Cr6AlSiC4 (P-6m2)

This crystal was modelled from Ti6AlSiC4 (P-6m2; itself made from Ti3C2Si by substitution) by replacing Ti by W, then replacing W by Cr.

How was it computed?
GPAW relaxed the cell in PBEsol, with GPAW's PBE PAW data sets, plane waves to 550 eV, Gaussian smearing of 0.1 eV. A copy was also relaxed with the machine-learned potential PET-OMat-S and PBE (VASP).

Computing times, on virtual CPUs of a shared server
Method | k-points | One run
PBEsol (GPAW) | 13×13×2 | 3.5 min on 8 CPUs
PBE (VASP) | 13×13×2 | not given
PET-OMat-S | n/a | under 1 s on 1 CPU
One run is the wall time to compute the 12-atom cell from scratch, at fixed geometry with those k-points, plus any analysis of its bands, orbitals and charges, which differs between methods.

The formation energy's elemental references include diamond-cubic C. The spins were started parallel, and another order may lie lower.

What does the calculation predict?
Method | Formation energy (eV/atom) | Spin moment per atom (μB) | Volume per atom (Å³) | Bulk modulus (GPa)
PBEsol | −0.121 | 0.28 | 9.90 | n/a
PET-OMat-S | −0.124 | n/a | 10.10 | 200
PBE | n/a | 0.41 | n/a | n/a

It has no band gap in PBEsol, and the states at the Fermi level are mainly Cr d. Local-orbital PBE in the program CP2K has no result, as it didn't converge within the allowed steps.

What is known of its stability?
At 0 K, PET-OMat-S finds no imaginary vibration in a supercell of 48 atoms.

Where are the atoms?
The crystal is hexagonal (P-6m2). Its primitive cell in extended XYZ format, in Å:
12
Lattice="2.4692 1.4256 0 -2.4692 1.4256 0 0 0 16.8719" pbc="T T T"
C -0.823 1.426 3.098
C 0.823 1.426 11.377
C -0.823 1.426 13.774
C 0.823 1.426 5.495
Al 0 0 0
Si 0 0 8.436
Cr 0.823 1.426 2.122
Cr -0.823 1.426 10.34
Cr -0.823 1.426 6.532
Cr 0.823 1.426 14.749
Cr 0 0 4.293
Cr 0 0 12.578